Relaxed structures: MoIr2

Films of MoIr2 with (100) faces were cut to different thicknesses. Each has the bulk's composition, and bare surfaces. Indices refer to the conventional cell of the ordered crystal (Pnma). On the hexagonal axes of the simpler crystal in which Mo and Ir aren't told apart, (100) is of the type {10-10}. The in-plane lattice was held at the bulk's, and all atoms relaxed.

MoIr2 (Pnma), relaxed in r2SCAN:
{"group": "Pnma", "cell": {"a": 4.781, "b": 4.377, "c": 8.332}, "sites": [["Ir", "4c", 0.1598, 0.25, 0.1708], ["Ir", "4c", 0.1658, 0.25, 0.5054], ["Mo", "4c", 0.1692, 0.25, 0.842]]}

MoIr2 (Pnma), relaxed in PBEsol:
{"group": "Pnma", "cell": {"a": 4.758, "b": 4.361, "c": 8.292}, "sites": [["Ir", "4c", 0.161, 0.25, 0.1702], ["Ir", "4c", 0.166, 0.25, 0.5045], ["Mo", "4c", 0.1688, 0.25, 0.841]]}

The (100) surface of MoIr2 (Pnma), 4.8 Å film, relaxed in r2SCAN:
12
Lattice="4.3767 0 0 0 8.3327 0 0 0 16.2274" pbc="T T F"
Ir 1.094 0.015 6.659
Ir 1.094 2.719 6.656
Mo 1.094 5.574 6.689
Mo 3.283 1.363 7.293
Ir 3.283 4.149 7.3
Ir 3.283 6.853 7.294
Ir 1.094 1.479 8.933
Ir 1.094 4.184 8.927
Mo 1.094 6.97 8.934
Mo 3.283 2.758 9.539
Ir 3.283 5.614 9.572
Ir 3.283 8.318 9.568

The (100) surface of MoIr2 (Pnma), 4.8 Å film, relaxed in PBEsol:
12
Lattice="4.3613 0 0 0 8.2924 0 0 0 16.2274" pbc="T T F"
Ir 1.09 0.013 6.663
Ir 1.09 2.713 6.663
Mo 1.09 5.545 6.68
Mo 3.271 1.356 7.302
Ir 3.271 4.125 7.307
Ir 3.271 6.828 7.291
Ir 1.09 1.464 8.937
Ir 1.09 4.167 8.92
Mo 1.09 6.936 8.926
Mo 3.271 2.748 9.548
Ir 3.271 5.579 9.564
Ir 3.271 8.279 9.565

The (100) surface of MoIr2 (Pnma), 7.1 Å film, relaxed in r2SCAN:
18
Lattice="4.3767 0 0 0 8.3327 0 0 0 18.6057" pbc="T T F"
Ir 1.094 0.036 6.633
Ir 1.094 2.701 6.633
Mo 1.094 5.49 6.668
Mo 3.283 1.358 7.286
Ir 3.283 4.134 7.32
Ir 3.283 6.886 7.309
Ir 1.094 1.398 8.939
Ir 1.094 4.198 8.936
Mo 1.094 6.995 8.897
Ir 3.283 0.032 9.669
Mo 3.283 2.829 9.709
Ir 3.283 5.565 9.667
Ir 1.094 2.72 11.296
Mo 1.094 5.524 11.319
Ir 1.094 8.301 11.286
Mo 3.283 1.324 11.938
Ir 3.283 4.202 11.973
Ir 3.283 6.868 11.972

The (100) surface of MoIr2 (Pnma), 7.1 Å film, relaxed in PBEsol:
18
Lattice="4.3613 0 0 0 8.2924 0 0 0 18.6057" pbc="T T F"
Ir 1.09 0.03 6.645
Ir 1.09 2.695 6.643
Mo 1.09 5.466 6.664
Mo 3.271 1.352 7.298
Ir 3.271 4.114 7.326
Ir 3.271 6.857 7.317
Ir 1.09 1.389 8.945
Ir 1.09 4.177 8.933
Mo 1.09 6.958 8.902
Ir 3.271 0.03 9.673
Mo 3.271 2.811 9.704
Ir 3.271 5.535 9.661
Ir 1.09 2.71 11.289
Mo 1.09 5.498 11.308
Ir 1.09 8.26 11.279
Mo 3.271 1.32 11.941
Ir 3.271 4.176 11.961
Ir 3.271 6.841 11.962

The (100) surface of MoIr2 (Pnma), 9.5 Å film, relaxed in r2SCAN:
24
Lattice="4.3767 0 0 0 8.3327 0 0 0 20.984" pbc="T T F"
Ir 1.094 0.046 6.603
Ir 1.094 2.727 6.626
Mo 1.094 5.542 6.633
Mo 3.283 1.382 7.277
Ir 3.283 4.174 7.31
Ir 3.283 6.91 7.301
Ir 1.094 1.415 8.886
Ir 1.094 4.229 8.911
Mo 1.094 7.021 8.876
Mo 3.283 2.86 9.646
Ir 3.283 0.065 9.707
Ir 3.283 5.597 9.721
Ir 1.094 2.736 11.263
Mo 1.094 5.473 11.338
Ir 1.094 8.267 11.277
Mo 3.283 1.312 12.108
Ir 3.283 4.104 12.073
Ir 3.283 6.918 12.098
Ir 1.094 1.423 13.683
Ir 1.094 4.158 13.674
Mo 1.094 6.951 13.707
Mo 3.283 2.791 14.351
Ir 3.283 5.606 14.359
Ir 3.283 8.287 14.381

The (100) surface of MoIr2 (Pnma), 9.5 Å film, relaxed in PBEsol:
24
Lattice="4.3613 0 0 0 8.2924 0 0 0 20.984" pbc="T T F"
Ir 1.09 0.039 6.622
Ir 1.09 2.719 6.642
Mo 1.09 5.509 6.637
Mo 3.271 1.373 7.293
Ir 3.271 4.151 7.326
Ir 3.271 6.877 7.315
Ir 1.09 1.406 8.902
Ir 1.09 4.203 8.917
Mo 1.09 6.98 8.886
Ir 3.271 0.056 9.708
Mo 3.271 2.836 9.656
Ir 3.271 5.563 9.718
Ir 1.09 2.729 11.266
Mo 1.09 5.456 11.328
Ir 1.09 8.236 11.276
Mo 3.271 1.313 12.098
Ir 3.271 4.089 12.067
Ir 3.271 6.887 12.082
Ir 1.09 1.416 13.669
Ir 1.09 4.141 13.658
Mo 1.09 6.92 13.691
Mo 3.271 2.783 14.347
Ir 3.271 5.574 14.342
Ir 3.271 8.253 14.362
